Computed properties of Ba2Sr3Ca (Amm2)

Ba2Sr3Ca was modelled from Ba5Ca (P-62m) by replacing 60% of the Ba by Sr in an ordered pattern.

Structure relaxed by PBEsol in a DFT program. Relaxed separately: the hybrid HSE06, the machine-learned potential PET-OMAD-S and r2SCAN.

Computing times, on virtual CPUs of a shared AMD EPYC server
Method | k-points | One run
PBEsol | 6×6×6 | 94 s on 1 CPU
r2SCAN | 6×6×6 | 70 s on 1 CPU
HISS | 6×6×6 | 66 s on 8 CPUs
HSE06 | 6×6×6 | 70 s on 8 CPUs
PET-OMAD-S | n/a | under 1 s on 1 CPU
One run is the wall time to compute the 6-atom cell from scratch, at fixed geometry with those k-points, plus any analysis of its bands, orbitals and charges, which differs between methods.

data_Ba2Sr3Ca
_symmetry_space_group_name_H-M 'Amm2'
_symmetry_Int_Tables_number 38
_cell_length_a 6.873
_cell_length_b 12.541
_cell_length_c 7.239
_cell_angle_alpha 90
_cell_angle_beta 90
_cell_angle_gamma 90
loop_
_atom_site_label
_atom_site_fract_x
_atom_site_fract_y
_atom_site_fract_z
Ca1 0 0 0.9977
Sr1 0 0.3343 0.0017
Ba1 0.5 0.1646 0.164
Sr2 0.5 0 0.6709

Property | Method and value
Formation energy (eV/atom) | PBEsol gives 0.019, HSE06 gives 0.026, PET-OMAD-S gives 0.021, r2SCAN gives 0.031
Volume per atom (Å³) | PBEsol gives 51.99, HSE06 gives 58.55, PET-OMAD-S gives 52.14, r2SCAN gives 57.29
Bulk modulus (GPa) | PBEsol gives 11, HSE06 gives 10, PET-OMAD-S gives 11, r2SCAN gives 10
Shear modulus (GPa) | PBEsol gives 6, HSE06 gives 5, PET-OMAD-S gives 5, r2SCAN gives 4
Debye temperature from elasticity (K) | PBEsol gives 123, HSE06 gives 118, PET-OMAD-S gives 118, r2SCAN gives 104

It has no band gap in PBEsol. It has none in HISS or HSE06 either.

At 0 K, PBEsol finds no imaginary vibration at the zone centre. Its PBEsol energy of mixing from Ba5Ca and Sr5Ca in the P-62m structure is +6 meV/atom.